Relaxed structures from a DFT study of interstitial P in Y2O3 (Ia-3)

They can include metastable forms and reference structures, such as a clean host or a free molecule. Learned potentials proposed many of the starting structures, and made any amorphous part.

A periodic cell (O48PY32, charge +1), relaxed in HSE06:
81
Lattice="0 0 -10.6087 0 10.6087 0 10.6087 0 0" pbc="T T T"
Y 7.938 2.264 -10.559
Y 2.705 3.017 -10.564
Y 0.019 5.338 -10.544
Y 0 10.567 -10.546
O 3.839 1.377 -9.558
O 6.808 3.918 -9.56
O 1.492 6.714 -9.577
O 9.134 9.197 -9.573
O 6.37 6.779 -9.25
O 4.272 9.103 -9.256
O 9.591 1.479 -9.194
O 1.055 3.805 -9.221
O 6.678 1.014 -9.142
O 3.971 4.265 -9.138
O 9.24 6.354 -9.095
O 1.399 9.554 -9.095
Y 5.345 2.646 -8.342
Y 0.008 7.954 -8.317
Y 7.635 5.293 -7.963
Y 2.392 5.361 -8.021
Y 3.031 10.587 -7.965
Y 8.257 10.556 -7.985
Y 5.326 7.947 -7.636
Y 0.038 2.63 -7.538
O 3.973 6.365 -6.788
O 6.67 9.532 -6.775
O 1.462 1.023 -6.732
O 4.361 1.474 -6.724
O 6.356 3.799 -6.693
O 9.254 4.249 -6.747
O 1.09 6.849 -6.694
O 9.52 9.031 -6.704
O 1.658 4.036 -6.49
O 9.009 1.263 -6.422
O 6.825 6.666 -6.378
O 3.835 9.224 -6.365
Y 2.875 2.459 -5.48
Y 7.905 2.915 -5.38
Y 0.102 5.411 -5.411
Y 10.552 10.477 -5.413
Y 5.373 5.337 -5.294
Y 2.711 7.63 -5.297
Y 7.935 8.253 -5.293
Y 5.302 10.567 -5.293
P 0.323 2.672 -4.499
O 6.762 1.348 -4.254
O 3.936 3.955 -4.289
O 9.15 6.574 -4.27
O 1.495 9.252 -4.267
O 3.788 1.107 -3.867
O 9.631 3.545 -3.874
O 4.282 6.787 -3.921
O 6.341 9.103 -3.918
O 6.778 4.215 -3.826
O 1.404 6.361 -3.842
O 9.205 9.453 -3.834
O 0.27 1.246 -3.67
Y 5.323 2.643 -2.998
Y 0.008 7.933 -2.994
Y 2.991 5.264 -2.671
Y 8.303 5.302 -2.613
Y 2.288 10.573 -2.628
Y 7.648 10.593 -2.648
Y 5.306 7.946 -2.309
Y 0.012 2.66 -1.896
O 6.711 6.334 -1.522
O 3.905 9.57 -1.532
O 9.194 0.996 -1.351
O 6.348 1.474 -1.388
O 4.277 3.808 -1.395
O 1.411 4.312 -1.378
O 9.568 6.784 -1.377
O 1.047 9.107 -1.376
O 3.825 6.672 -1.055
O 6.793 9.215 -1.051
O 1.537 1.361 -0.994
O 9.095 3.942 -0.977
Y 5.332 5.299 -0.026
Y 7.962 7.607 -0.007
Y 2.666 8.292 -0.015
Y 5.3 10.602 -0.028

A periodic cell (O48PY32, net moment 1 μB), relaxed in HSE06:
81
Lattice="0 0 -10.6087 0 10.6087 0 10.6087 0 0" pbc="T T T"
Y 7.928 2.298 -10.575
Y 2.696 3.023 -10.578
Y 0.009 5.37 -10.575
Y 0.011 10.566 -10.579
O 3.824 1.39 -9.551
O 1.481 6.73 -9.584
O 9.148 9.203 -9.587
O 6.803 3.932 -9.548
O 9.591 1.496 -9.274
O 1.036 3.826 -9.274
O 6.363 6.798 -9.231
O 4.266 9.13 -9.233
O 6.664 1.048 -9.141
O 3.963 4.272 -9.141
O 9.233 6.368 -9.098
O 1.395 9.564 -9.102
Y 5.314 2.661 -8.302
Y 0.01 7.965 -8.287
Y 2.374 5.361 -8.015
Y 8.254 10.569 -8.016
Y 3.003 0.009 -7.947
Y 7.627 5.311 -7.943
Y 0.011 2.66 -7.624
Y 5.314 7.965 -7.619
O 1.369 1.053 -6.792
O 9.261 4.267 -6.784
O 3.956 6.38 -6.799
O 6.673 9.547 -6.799
O 4.281 1.5 -6.69
O 6.352 3.817 -6.687
O 1.08 6.823 -6.689
O 9.547 9.104 -6.691
O 8.954 1.326 -6.551
O 1.676 3.992 -6.552
O 6.806 6.684 -6.351
O 3.823 9.245 -6.351
Y 10.518 0.007 -5.352
Y 2.707 2.382 -5.359
Y 7.933 2.94 -5.35
Y 5.311 0.001 -5.301
Y 0.112 5.306 -5.343
Y 5.32 5.318 -5.301
Y 2.673 7.633 -5.306
Y 7.956 8.294 -5.306
P 0.023 2.65 -4.461
O 6.793 1.378 -4.259
O 3.838 3.942 -4.261
O 9.153 6.698 -4.278
O 1.477 9.229 -4.279
O 1.187 1.382 -3.925
O 9.449 3.932 -3.898
O 4.272 6.806 -3.92
O 6.359 9.123 -3.92
O 3.95 1.05 -3.82
O 6.681 4.271 -3.819
O 1.405 6.36 -3.821
O 9.225 9.569 -3.824
Y 5.315 2.66 -3.004
Y 0.011 7.965 -3.023
Y 7.628 0.017 -2.654
Y 3.002 5.303 -2.653
Y 8.284 5.364 -2.654
Y 2.344 10.568 -2.656
Y 5.314 7.965 -2.308
Y 0.001 2.671 -1.929
O 6.686 6.372 -1.493
O 3.941 9.56 -1.495
O 9.219 1.02 -1.419
O 6.35 1.498 -1.382
O 4.277 3.823 -1.383
O 1.406 4.309 -1.418
O 9.556 6.821 -1.385
O 1.072 9.113 -1.387
O 1.527 1.366 -0.998
O 9.095 3.964 -0.984
O 3.826 6.688 -1.039
O 6.801 9.242 -1.039
Y 5.299 0.009 -0.011
Y 5.329 5.313 -0.01
Y 7.959 7.622 0
Y 2.669 8.31 -0.002

A periodic cell (O48PY32, charge -1), relaxed in HSE06:
81
Lattice="0 0 -10.6087 0 10.6087 0 10.6087 0 0" pbc="T T T"
Y 8.012 7.57 -10.605
Y 2.676 8.304 -10.584
Y 5.341 0.046 -10.539
O 3.835 1.384 -9.566
O 6.793 3.889 -9.618
O 1.496 6.652 -9.61
O 9.152 9.197 -9.562
O 1.042 3.742 -9.306
O 6.378 6.769 -9.271
O 9.581 1.429 -9.242
O 3.924 4.201 -9.183
O 9.274 6.3 -9.181
O 4.32 9.096 -9.231
O 6.718 1.056 -9.077
O 1.392 9.532 -9.131
Y 5.301 2.613 -8.315
Y 10.595 7.928 -8.337
Y 3.007 0 -7.982
Y 2.281 5.236 -8.027
Y 7.685 5.245 -8.039
Y 8.285 10.543 -7.938
Y 0.016 2.591 -7.646
Y 5.304 7.882 -7.605
O 3.92 6.224 -7.01
O 1.373 1.007 -6.814
O 6.413 3.724 -6.762
O 9.261 4.19 -6.832
O 0.966 6.704 -6.767
O 4.263 1.447 -6.672
O 9.535 9.057 -6.688
O 6.653 9.494 -6.73
O 6.928 6.561 -6.503
O 3.727 9.197 -6.512
O 9.108 1.334 -6.392
O 1.497 3.868 -6.385
Y 5.354 5.152 -5.518
Y 2.495 7.675 -5.478
Y 2.659 2.26 -5.324
Y 7.97 2.927 -5.33
Y 0.002 5.238 -5.331
Y 7.889 8.216 -5.262
Y 10.564 10.578 -5.313
Y 5.197 10.391 -5.167
O 1.349 9.192 -4.357
O 6.782 1.352 -4.273
O 3.836 3.914 -4.313
O 9.135 6.624 -4.268
P 4.713 7.209 -4.267
O 9.573 3.75 -3.951
O 1.063 1.429 -3.948
O 6.7 4.214 -3.898
O 1.417 6.329 -3.882
O 3.918 1.059 -3.803
O 3.99 8.66 -3.824
O 6.536 9.197 -3.779
O 9.249 9.539 -3.807
Y 5.326 2.631 -3.04
Y 10.607 7.922 -3.039
Y 7.673 0.042 -2.657
Y 3.041 5.297 -2.708
Y 8.274 5.279 -2.683
Y 2.384 10.453 -2.728
Y 0.052 2.603 -2.341
Y 5.394 8.137 -2.03
O 1.425 4.238 -1.562
O 9.293 1.05 -1.484
O 6.387 1.523 -1.373
O 4.279 3.822 -1.433
O 6.743 6.345 -1.439
O 9.587 6.755 -1.415
O 1.075 9.058 -1.412
O 3.924 9.693 -1.292
O 1.535 1.324 -1.089
O 9.144 3.901 -1.078
O 3.841 6.712 -1.079
O 6.898 9.305 -0.927
Y 2.683 2.957 -0.067
Y 0.038 5.277 -0.075
Y 7.999 2.293 -0.006
Y 5.322 5.287 -0.02
Y 0.037 10.583 -0.029

A periodic cell (O48PY32, charge -2, net moment 1 μB), relaxed in HSE06:
81
Lattice="0 0 -10.6087 0 10.6087 0 10.6087 0 0" pbc="T T T"
Y 0.077 5.349 -10.599
Y 5.379 5.291 -10.589
Y 8.064 7.652 -10.582
Y 0.1 0.122 -10.457
Y 2.763 3.002 -10.544
O 4.02 1.382 -9.635
O 6.876 3.925 -9.554
O 1.57 6.7 -9.559
O 9.242 9.285 -9.549
O 6.8 0.933 -9.328
O 9.46 1.724 -9.255
O 4.437 9.021 -9.331
O 1.111 3.888 -9.243
O 6.45 6.788 -9.243
O 1.614 9.481 -9.194
O 3.988 4.3 -9.114
O 9.325 6.404 -9.088
Y 5.556 2.537 -8.198
Y 0.07 8.071 -8.221
Y 3.397 10.524 -8.07
Y 2.378 5.325 -7.956
Y 7.646 5.355 -7.951
Y 8.295 0.171 -7.811
Y 10.535 2.837 -7.696
P 0.976 0.405 -7.581
Y 5.408 7.913 -7.602
O 9.223 4.349 -6.77
O 3.961 6.368 -6.774
O 6.777 9.408 -6.834
O 4.118 1.524 -6.725
O 6.836 1.469 -6.747
O 6.309 4.034 -6.728
O 1.116 6.812 -6.66
O 9.499 9.023 -6.552
O 1.507 3.895 -6.369
O 4.003 9.223 -6.365
O 6.832 6.675 -6.312
O 9.42 1.497 -6.175
Y 5.57 0.168 -5.455
Y 7.884 2.914 -5.423
Y 2.715 2.331 -5.282
Y 0.043 5.305 -5.27
Y 5.339 5.329 -5.298
Y 2.729 7.679 -5.318
Y 7.966 8.242 -5.261
Y 10.569 10.533 -5.17
O 3.83 3.929 -4.26
O 9.189 6.664 -4.217
O 1.557 9.224 -4.2
O 6.914 1.417 -4.08
O 1.128 1.474 -3.938
O 9.654 3.83 -3.901
O 4.302 6.824 -3.921
O 6.415 9.177 -3.932
O 4.01 1.087 -3.847
O 6.712 4.271 -3.824
O 1.451 6.356 -3.798
O 9.279 9.498 -3.723
Y 5.366 2.649 -2.988
Y 0.081 7.945 -2.943
Y 8.361 5.279 -2.665
Y 2.39 0.017 -2.647
Y 7.698 0.001 -2.623
Y 3.062 5.309 -2.642
Y 0.072 2.677 -2.303
Y 5.396 7.958 -2.339
O 3.996 9.531 -1.555
O 9.336 1.06 -1.472
O 1.462 4.282 -1.474
O 6.763 6.349 -1.49
O 6.386 1.484 -1.417
O 4.331 3.818 -1.369
O 9.632 6.805 -1.358
O 1.104 9.162 -1.356
O 9.202 3.956 -1.059
O 3.903 6.662 -1.065
O 6.891 9.199 -1.08
O 1.593 1.413 -1.034
Y 7.975 2.337 -0.063
Y 2.735 8.273 -0.055
Y 5.423 10.597 -0.088

A periodic cell (O48PY32, charge -3), relaxed in HSE06:
81
Lattice="0 0 -10.6087 0 10.6087 0 10.6087 0 0" pbc="T T T"
Y 0.075 5.342 -10.587
Y 5.385 5.274 -10.598
Y 8.077 7.657 -10.574
Y 2.752 2.997 -10.522
Y 0.163 0.112 -10.399
O 4.028 1.367 -9.664
O 6.889 3.91 -9.558
O 1.585 6.66 -9.576
O 9.259 9.292 -9.536
O 4.453 8.974 -9.375
O 6.805 0.913 -9.336
O 1.617 9.393 -9.283
O 9.483 1.68 -9.227
O 1.092 3.886 -9.228
O 6.458 6.774 -9.25
O 3.988 4.295 -9.111
O 9.33 6.41 -9.081
Y 5.545 2.519 -8.208
Y 0.113 8.099 -8.235
Y 3.372 10.485 -8.117
Y 2.37 5.324 -7.948
Y 7.645 5.352 -7.949
Y 8.293 0.182 -7.791
Y 10.518 2.834 -7.651
Y 5.408 7.907 -7.613
P 1.178 0.674 -7.316
O 4.161 1.497 -6.751
O 6.814 1.475 -6.76
O 3.959 6.37 -6.781
O 6.781 9.403 -6.847
O 6.285 4.04 -6.741
O 9.194 4.373 -6.727
O 1.117 6.836 -6.66
O 9.523 9.073 -6.579
O 4.012 9.203 -6.387
O 1.503 3.964 -6.342
O 6.833 6.679 -6.314
O 9.308 1.506 -6.123
Y 5.551 0.169 -5.478
Y 2.667 2.277 -5.364
Y 7.844 2.927 -5.418
Y 0.039 5.315 -5.262
Y 5.319 5.327 -5.301
Y 2.722 7.7 -5.321
Y 7.983 8.26 -5.28
Y 10.556 0 -5.177
O 3.826 3.925 -4.272
O 9.175 6.674 -4.215
O 1.55 9.229 -4.199
O 6.882 1.415 -4.082
O 3.994 1.07 -3.874
O 1.12 1.492 -3.889
O 9.655 3.843 -3.879
O 4.296 6.827 -3.93
O 6.419 9.164 -3.945
O 6.695 4.279 -3.81
O 1.446 6.366 -3.79
O 9.262 9.495 -3.726
Y 5.334 2.638 -3.002
Y 0.074 7.967 -2.953
Y 2.381 0.02 -2.657
Y 3.055 5.288 -2.659
Y 8.364 5.278 -2.66
Y 7.698 0.004 -2.633
Y 5.405 7.946 -2.351
Y 0.072 2.67 -2.286
O 4.007 9.521 -1.582
O 9.338 1.053 -1.463
O 1.459 4.279 -1.464
O 6.773 6.347 -1.482
O 6.386 1.485 -1.419
O 4.32 3.797 -1.367
O 9.635 6.807 -1.354
O 1.106 9.166 -1.387
O 3.925 6.628 -1.094
O 6.904 9.194 -1.09
O 1.599 1.412 -1.014
O 9.193 3.951 -1.043
Y 7.992 2.304 -0.053
Y 2.733 8.245 -0.093
Y 5.424 10.582 -0.1

A periodic cell (O48PY32, charge +5), relaxed in DD-RSH-CAM:
81
Lattice="0 0 -10.6087 0 10.6087 0 10.6087 0 0" pbc="T T T"
Y 5.307 0.044 -10.553
Y 7.888 2.394 -10.562
Y 0.035 5.341 -10.548
Y 2.881 8.202 -10.433
Y 0.127 0.148 -10.333
O 3.83 1.404 -9.571
O 6.841 3.947 -9.573
O 1.52 6.714 -9.563
O 9.209 9.316 -9.569
O 9.547 1.569 -9.271
O 1.089 3.832 -9.236
O 6.401 6.815 -9.246
O 4.337 9.138 -9.197
O 1.471 9.563 -9.18
O 6.7 1.085 -9.145
O 3.973 4.29 -9.142
O 9.253 6.4 -9.139
Y 5.348 2.718 -8.326
Y 0.02 7.928 -8.325
Y 3.086 0.023 -7.973
Y 8.268 0.022 -7.973
Y 2.361 5.327 -7.973
Y 7.651 5.327 -7.973
Y 0.02 2.726 -7.621
Y 5.348 7.936 -7.619
O 1.471 1.091 -6.767
O 9.253 4.254 -6.806
O 3.972 6.364 -6.803
O 6.7 9.569 -6.801
O 4.335 1.516 -6.749
O 6.401 3.839 -6.699
O 1.089 6.823 -6.71
O 9.547 9.085 -6.676
O 9.209 1.338 -6.378
O 1.519 3.94 -6.382
O 6.841 6.707 -6.372
O 3.829 9.25 -6.375
Y 0.126 10.505 -5.614
Y 2.88 2.452 -5.513
Y 5.306 0.001 -5.392
Y 0.036 5.313 -5.398
Y 7.888 8.261 -5.383
Y 7.99 2.994 -5.326
Y 5.369 5.333 -5.328
Y 2.724 7.599 -5.336
O 6.708 1.403 -4.289
O 3.889 3.961 -4.304
O 9.168 6.774 -4.266
O 1.491 9.207 -4.221
O 6.347 9.134 -3.955
O 3.794 1.143 -3.901
O 9.66 3.858 -3.942
O 1.444 6.278 -3.871
O 4.305 6.799 -3.926
O 6.756 4.27 -3.84
O 9.28 9.79 -3.595
O 0.366 0.964 -3.532
Y 0.083 7.699 -3.082
Y 5.321 2.752 -3.037
Y 2.481 0.023 -2.668
Y 7.251 0.023 -2.669
P 10.145 0.025 -2.671
Y 3.088 5.327 -2.668
Y 8.308 5.327 -2.669
Y 0.082 2.956 -2.255
Y 5.321 7.901 -2.3
O 9.279 0.872 -1.751
O 0.359 9.692 -1.806
O 1.445 4.376 -1.466
O 6.756 6.384 -1.497
O 6.347 1.52 -1.382
O 4.305 3.855 -1.411
O 9.66 6.797 -1.395
O 3.794 9.51 -1.436
O 1.491 1.445 -1.115
O 9.168 3.881 -1.071
O 3.889 6.692 -1.033
O 6.709 9.251 -1.048
Y 2.724 3.055 0
Y 5.369 5.32 -0.009
Y 7.99 7.66 -0.011

A periodic cell (O48PY32, charge +4, net moment 1 μB), relaxed in DD-RSH-CAM:
81
Lattice="0 0 -10.6087 0 10.6087 0 10.6087 0 0" pbc="T T T"
Y 5.308 0.022 -10.55
Y 7.902 2.39 -10.57
Y 2.727 3.045 -10.607
Y 0.065 5.371 -10.562
Y 2.853 8.141 -10.494
Y 0.128 0.108 -10.361
O 3.839 1.402 -9.567
O 6.859 3.936 -9.557
O 9.207 9.301 -9.567
O 1.549 6.691 -9.514
O 9.562 1.547 -9.292
O 1.097 3.827 -9.237
O 6.416 6.803 -9.231
O 4.337 9.147 -9.198
O 1.46 9.562 -9.163
O 6.715 1.089 -9.139
O 3.984 4.273 -9.133
O 9.271 6.392 -9.126
Y 5.356 2.704 -8.317
Y 0.037 7.924 -8.322
Y 3.083 0.005 -7.991
Y 8.269 0.014 -7.978
Y 2.372 5.311 -7.958
Y 7.658 5.325 -7.963
Y 0.018 2.722 -7.628
Y 5.343 7.935 -7.626
O 1.466 1.089 -6.778
O 9.248 4.245 -6.801
O 3.979 6.356 -6.79
O 6.697 9.566 -6.797
O 4.326 1.513 -6.739
O 6.401 3.837 -6.69
O 1.092 6.818 -6.708
O 9.543 9.074 -6.691
O 9.201 1.336 -6.391
O 1.507 3.928 -6.377
O 6.85 6.705 -6.356
O 3.822 9.241 -6.377
Y 0.127 10.49 -5.63
Y 2.86 2.435 -5.494
Y 0.026 5.332 -5.385
Y 7.91 8.261 -5.361
Y 5.289 10.6 -5.389
Y 7.986 2.99 -5.32
Y 5.368 5.33 -5.315
Y 2.717 7.588 -5.332
O 6.673 1.412 -4.298
O 3.874 3.962 -4.298
O 9.199 6.79 -4.236
O 1.467 9.203 -4.248
O 6.343 9.131 -3.958
O 3.754 1.115 -3.888
O 9.651 3.861 -3.939
O 1.456 6.242 -3.916
O 4.316 6.806 -3.918
O 6.749 4.265 -3.831
O 9.216 9.891 -3.686
O 0.362 1.011 -3.579
Y 5.29 2.754 -3.033
Y 0.186 7.698 -2.979
Y 7.215 0.038 -2.672
P 10.079 0.105 -2.746
Y 8.322 5.345 -2.668
Y 3.076 5.376 -2.639
Y 2.46 10.554 -2.634
Y 0.089 2.969 -2.256
Y 5.342 7.907 -2.288
O 0.237 9.765 -1.861
O 9.223 0.977 -1.836
O 1.458 4.37 -1.457
O 6.762 6.372 -1.489
O 6.338 1.538 -1.376
O 4.3 3.86 -1.403
O 9.604 6.778 -1.381
O 3.918 9.561 -1.446
O 1.49 1.43 -1.111
O 9.183 3.891 -1.062
O 3.967 6.681 -1.002
O 6.757 9.251 -1.042
Y 5.39 5.307 0
Y 8.001 7.649 -0.008

A periodic cell (O48PY32, charge +3), relaxed in DD-RSH-CAM:
81
Lattice="0 0 -10.6087 0 10.6087 0 10.6087 0 0" pbc="T T T"
Y 5.364 0 -10.596
Y 5.293 5.315 -10.603
Y 7.868 7.514 -10.59
Y 2.731 3.104 -10.482
P 0.994 0.995 -9.62
O 3.977 1.43 -9.585
O 6.797 3.941 -9.581
O 1.454 6.876 -9.517
O 9.046 9.123 -9.52
O 10.042 1.197 -9.415
O 1.2 10.042 -9.418
O 6.875 1.098 -9.16
O 1.029 3.978 -9.185
O 6.307 6.778 -9.207
O 4.179 9.178 -9.209
O 3.925 4.29 -9.093
O 9.221 6.332 -9.1
Y 5.383 2.685 -8.305
Y 10.504 7.873 -8.243
Y 3.103 0.132 -7.883
Y 7.604 5.307 -7.927
Y 2.309 5.384 -7.929
Y 8.315 10.555 -7.9
Y 5.29 7.967 -7.602
Y 0.132 2.731 -7.511
O 9.259 4.26 -6.783
O 3.927 6.383 -6.772
O 6.71 9.576 -6.806
O 4.289 1.521 -6.689
O 6.382 3.841 -6.687
O 1.033 6.797 -6.673
O 1.43 1.03 -6.636
O 9.576 9.131 -6.637
O 9.177 1.405 -6.435
O 3.832 9.259 -6.354
O 1.521 3.926 -6.325
O 6.789 6.71 -6.347
Y -0.001 0.019 -5.251
Y 5.316 0.011 -5.32
Y 7.966 3.013 -5.324
Y 0.011 5.294 -5.299
Y 5.315 5.315 -5.299
Y 2.687 7.605 -5.307
Y 7.942 8.287 -5.291
Y 2.685 2.31 -5.231
O 6.778 1.408 -4.306
O 9.124 6.668 -4.275
O 1.514 9.222 -4.282
O 3.841 3.928 -4.231
O 9.575 3.808 -3.904
O 4.267 6.79 -3.904
O 6.339 9.125 -3.947
O 3.941 1.034 -3.817
O 6.71 4.267 -3.825
O 1.408 6.308 -3.836
O 1.098 1.454 -3.739
O 9.246 9.565 -3.717
Y 0.024 7.868 -3.1
Y 5.307 2.688 -3.01
Y 7.514 0.025 -2.746
Y 8.287 5.323 -2.672
Y 2.371 10.504 -2.742
Y 3.012 5.291 -2.647
Y 10.554 2.715 -2.3
Y 5.323 7.942 -2.327
O 9.124 1.094 -1.569
O 6.667 6.339 -1.489
O 1.094 9.046 -1.491
O 3.977 9.576 -1.484
O 6.332 1.515 -1.393
O 4.26 3.832 -1.355
O 1.405 4.179 -1.437
O 9.565 6.898 -1.368
O 9.13 3.977 -1.038
O 3.808 6.71 -1.039
O 6.897 9.246 -1.049
O 1.196 1.2 -0.573
Y 10.052 10.053 -0.562
Y 7.872 2.371 -0.11
Y 2.715 8.316 -0.059
Y 0.018 5.364 -0.006

A periodic cell (O48PY32, charge +2, net moment 1 μB), relaxed in DD-RSH-CAM:
81
Lattice="0 0 -10.6087 0 10.6087 0 10.6087 0 0" pbc="T T T"
Y 7.905 2.256 -10.555
Y 2.712 3.011 -10.586
Y 0.018 5.35 -10.562
Y 7.953 7.612 -10.6
Y 10.602 10.536 -10.544
O 3.837 1.377 -9.559
O 6.798 3.913 -9.557
O 1.482 6.713 -9.586
O 9.123 9.201 -9.548
O 1.055 3.809 -9.257
O 9.582 1.473 -9.194
O 3.956 4.258 -9.154
O 6.371 6.773 -9.238
O 4.265 9.113 -9.238
O 6.687 1.018 -9.13
O 9.237 6.342 -9.102
O 1.392 9.555 -9.087
Y 5.332 2.647 -8.355
Y 0.002 7.947 -8.332
Y 7.624 5.298 -7.966
Y 2.395 5.364 -8.032
Y 3.031 10.584 -7.963
Y 8.273 10.574 -7.96
Y 0.043 2.645 -7.594
Y 5.331 7.953 -7.626
O 3.972 6.369 -6.785
O 6.685 9.539 -6.759
O 1.452 1.058 -6.687
O 4.364 1.463 -6.737
O 6.339 3.805 -6.703
O 9.25 4.222 -6.721
O 1.099 6.868 -6.711
O 9.521 9.03 -6.707
O 1.636 4.039 -6.513
O 9.097 1.293 -6.359
O 6.821 6.669 -6.372
O 3.837 9.222 -6.362
Y 2.911 2.465 -5.516
Y 0.094 5.46 -5.453
Y 7.842 2.913 -5.403
Y 10.583 10.397 -5.421
Y 5.361 5.347 -5.296
Y 2.722 7.619 -5.299
Y 7.927 8.258 -5.288
Y 5.299 10.56 -5.292
P 0.29 2.655 -4.531
O 6.745 1.35 -4.255
O 3.925 3.96 -4.28
O 9.155 6.579 -4.258
O 1.504 9.238 -4.243
O 3.775 1.121 -3.879
O 9.725 3.497 -3.893
O 1.401 6.347 -3.861
O 4.283 6.788 -3.912
O 6.347 9.109 -3.907
O 6.801 4.206 -3.842
O 9.225 9.469 -3.842
O 0.374 1.329 -3.71
Y 5.313 2.642 -2.997
Y 0.013 7.925 -2.982
Y 3.006 5.288 -2.661
Y 8.274 5.336 -2.595
Y 2.318 10.555 -2.61
Y 7.629 10.583 -2.646
Y 5.308 7.95 -2.296
Y 10.576 2.624 -1.824
O 6.706 6.344 -1.508
O 3.911 9.566 -1.514
O 6.341 1.46 -1.392
O 4.276 3.824 -1.403
O 1.395 4.274 -1.423
O 9.553 6.786 -1.375
O 1.06 9.102 -1.371
O 9.183 0.989 -1.346
O 3.831 6.68 -1.05
O 1.513 1.345 -0.998
O 9.08 3.94 -0.996
O 6.786 9.213 -1.049
Y 5.327 5.301 -0.016
Y 2.671 8.293 0
Y 5.304 10.594 -0.011

A periodic cell (O48PY32, charge +1), relaxed in DD-RSH-CAM:
81
Lattice="0 0 -10.6087 0 10.6087 0 10.6087 0 0" pbc="T T T"
Y 7.936 2.259 -10.56
Y 2.705 3.02 -10.563
Y 0.018 5.343 -10.542
Y 0.003 10.564 -10.544
O 3.846 1.38 -9.559
O 6.803 3.913 -9.559
O 1.489 6.718 -9.577
O 9.14 9.195 -9.571
O 4.268 9.108 -9.251
O 9.588 1.47 -9.193
O 1.058 3.815 -9.222
O 6.372 6.773 -9.248
O 6.682 1.019 -9.146
O 3.969 4.265 -9.147
O 9.232 6.356 -9.097
O 1.404 9.549 -9.098
Y 5.341 2.647 -8.344
Y 0.008 7.953 -8.322
Y 7.628 5.293 -7.963
Y 2.391 5.36 -8.024
Y 3.034 10.592 -7.965
Y 8.259 10.556 -7.986
Y 5.327 7.948 -7.632
Y 0.042 2.63 -7.534
O 3.971 6.374 -6.786
O 6.674 9.528 -6.767
O 1.461 1.02 -6.732
O 4.36 1.473 -6.725
O 6.359 3.805 -6.697
O 9.251 4.246 -6.74
O 1.09 6.842 -6.697
O 9.521 9.037 -6.706
O 1.662 4.034 -6.505
O 9.006 1.265 -6.428
O 6.819 6.67 -6.377
O 3.84 9.221 -6.365
Y 2.875 2.459 -5.484
Y 7.898 2.917 -5.384
Y 0.115 5.405 -5.412
Y 10.546 10.48 -5.409
Y 5.367 5.335 -5.296
Y 2.708 7.624 -5.297
Y 7.939 8.258 -5.294
Y 5.303 10.568 -5.292
P 0.307 2.673 -4.489
O 6.759 1.348 -4.252
O 3.943 3.95 -4.29
O 9.162 6.573 -4.266
O 1.49 9.253 -4.26
O 3.784 1.109 -3.871
O 9.63 3.515 -3.874
O 4.28 6.785 -3.917
O 6.343 9.106 -3.912
O 6.784 4.218 -3.831
O 1.407 6.366 -3.846
O 9.201 9.454 -3.838
O 0.28 1.267 -3.674
Y 5.324 2.641 -3.007
Y 0.009 7.934 -2.998
Y 2.993 5.264 -2.673
Y 8.303 5.307 -2.607
Y 2.292 10.569 -2.623
Y 7.641 10.59 -2.644
Y 5.304 7.945 -2.302
Y 0.012 2.659 -1.882
O 6.714 6.337 -1.516
O 3.903 9.568 -1.525
O 6.349 1.465 -1.394
O 4.274 3.813 -1.405
O 1.414 4.311 -1.367
O 9.563 6.781 -1.382
O 1.054 9.112 -1.382
O 9.193 0.999 -1.346
O 3.83 6.674 -1.056
O 6.786 9.211 -1.052
O 1.532 1.362 -0.996
O 9.099 3.941 -0.98
Y 5.331 5.296 -0.028
Y 7.964 7.604 -0.005
Y 2.665 8.297 -0.015
Y 5.3 10.602 -0.025

A periodic cell (O48PY32, net moment 1 μB), relaxed in DD-RSH-CAM:
81
Lattice="0 0 -10.6087 0 10.6087 0 10.6087 0 0" pbc="T T T"
Y 7.925 2.293 -10.572
Y 2.699 3.029 -10.575
Y 0.013 5.372 -10.571
Y 0.007 10.565 -10.575
O 3.833 1.394 -9.551
O 1.478 6.732 -9.578
O 9.152 9.201 -9.58
O 6.793 3.927 -9.548
O 9.587 1.49 -9.269
O 1.04 3.833 -9.27
O 6.367 6.792 -9.23
O 4.262 9.136 -9.232
O 6.666 1.05 -9.146
O 3.961 4.271 -9.146
O 9.231 6.372 -9.106
O 1.397 9.56 -9.109
Y 5.314 2.661 -8.304
Y 0.01 7.965 -8.289
Y 3.007 0.009 -7.95
Y 2.372 5.357 -8.01
Y 8.256 10.573 -8.011
Y 7.623 5.312 -7.947
Y 0.011 2.66 -7.62
Y 5.314 7.965 -7.618
O 1.371 1.057 -6.79
O 9.258 4.263 -6.781
O 3.955 6.384 -6.793
O 6.674 9.544 -6.792
O 4.275 1.496 -6.694
O 6.358 3.822 -6.691
O 1.081 6.817 -6.69
O 9.546 9.11 -6.692
O 8.962 1.326 -6.556
O 1.668 3.992 -6.557
O 6.801 6.687 -6.356
O 3.828 9.242 -6.357
Y 10.52 0.005 -5.353
Y 2.705 2.381 -5.361
Y 7.935 2.939 -5.352
Y 5.308 0.002 -5.302
Y 0.11 5.308 -5.345
Y 5.323 5.317 -5.302
Y 2.675 7.63 -5.306
Y 7.955 8.297 -5.307
P 0.023 2.65 -4.436
O 6.783 1.382 -4.261
O 3.848 3.938 -4.263
O 9.158 6.702 -4.274
O 1.472 9.226 -4.274
O 1.18 1.385 -3.935
O 9.457 3.929 -3.908
O 4.27 6.797 -3.918
O 6.361 9.131 -3.918
O 3.944 1.056 -3.829
O 6.688 4.266 -3.828
O 1.407 6.364 -3.831
O 9.223 9.565 -3.833
Y 5.316 2.66 -3.009
Y 0.011 7.965 -3.024
Y 7.628 0.021 -2.657
Y 3.002 5.301 -2.657
Y 8.29 5.36 -2.655
Y 2.338 10.572 -2.657
Y 5.314 7.965 -2.307
Y 0.001 2.671 -1.905
O 6.691 6.372 -1.49
O 3.935 9.559 -1.491
O 9.215 1.024 -1.406
O 6.352 1.491 -1.387
O 4.275 3.83 -1.388
O 1.41 4.305 -1.404
O 9.554 6.812 -1.387
O 1.073 9.122 -1.388
O 1.518 1.37 -0.993
O 9.104 3.96 -0.979
O 3.832 6.691 -1.046
O 6.796 9.239 -1.047
Y 5.301 0.006 -0.012
Y 5.327 5.315 -0.011
Y 7.96 7.62 -0.001
Y 2.668 8.311 -0.003
